Relaxed structures: NiCu2Al3

Films of NiCu2Al3 with (10-10) faces were cut to different thicknesses. Each has the bulk's composition, and bare surfaces. Indices refer to the conventional cell of the ordered crystal (P-3m1). On the cubic axes of the simpler crystal in which Ni and Cu aren't told apart, (10-10) is of the type {211}. The in-plane lattice was held at the bulk's, and all atoms relaxed.

The (10-10) surface of NiCu2Al3 (P-3m1), 3.6 Å film, relaxed in PBEsol (GPAW):
6
Lattice="4.1325 0 0 0 5.0654 0 0 0 15.3824" pbc="T T F"
Cu 0 0.898 6.527
Al 0 3.403 6.582
Al 2.066 0 7.691
Ni 2.066 2.533 7.691
Al 0 1.663 8.801
Cu 0 4.168 8.855

The (10-10) surface of NiCu2Al3 (P-3m1), 7.1 Å film, relaxed in PBEsol (GPAW):
12
Lattice="4.1325 0 0 0 5.0654 0 0 0 18.956" pbc="T T F"
Al 0 3.289 6.634
Cu 0 0.817 6.744
Al 2.066 4.817 7.438
Ni 2.066 2.281 7.618
Al 0 1.804 8.991
Cu 0 4.362 9.124
Cu 2.066 0.703 9.832
Al 2.066 3.262 9.965
Ni 0 2.785 11.338
Al 0 0.248 11.518
Cu 2.066 4.249 12.212
Al 2.066 1.776 12.322

The (10-10) surface of NiCu2Al3 (P-3m1), 10.7 Å film, relaxed in PBEsol (GPAW):
18
Lattice="4.1325 0 0 0 5.0654 0 0 0 22.5296" pbc="T T F"
Al 0 3.442 6.521
Cu 0 0.959 6.602
Al 2.066 5.007 7.451
Ni 2.066 2.471 7.668
Al 0 1.794 8.875
Cu 0 4.304 8.938
Cu 2.066 0.854 9.954
Al 2.066 3.362 10.055
Al 0 0 11.265
Ni 0 2.533 11.265
Al 2.066 1.703 12.474
Cu 2.066 4.211 12.575
Cu 0 0.761 13.592
Al 0 3.271 13.655
Ni 2.066 2.594 14.862
Al 2.066 0.059 15.079
Cu 0 4.106 15.927
Al 0 1.624 16.008

The (10-10) surface of NiCu2Al3 (P-3m1), 14.3 Å film, relaxed in PBEsol (GPAW):
24
Lattice="4.1325 0 0 0 5.0654 0 0 0 26.1032" pbc="T T F"
Al 0 3.402 6.515
Cu 0 0.924 6.614
Al 2.066 4.97 7.445
Ni 2.066 2.43 7.667
Al 0 1.787 8.881
Cu 0 4.306 8.933
Cu 2.066 0.817 9.957
Al 2.066 3.332 10.019
Al 0 0.019 11.275
Ni 0 2.558 11.289
Al 2.066 1.697 12.421
Cu 2.066 4.178 12.456
Cu 0 0.887 13.647
Al 0 3.369 13.682
Ni 2.066 2.507 14.815
Al 2.066 5.046 14.828
Al 0 1.733 16.084
Cu 0 4.248 16.146
Cu 2.066 0.76 17.17
Al 2.066 3.278 17.222
Ni 0 2.635 18.437
Al 0 0.096 18.658
Cu 2.066 4.142 19.489
Al 2.066 1.664 19.588
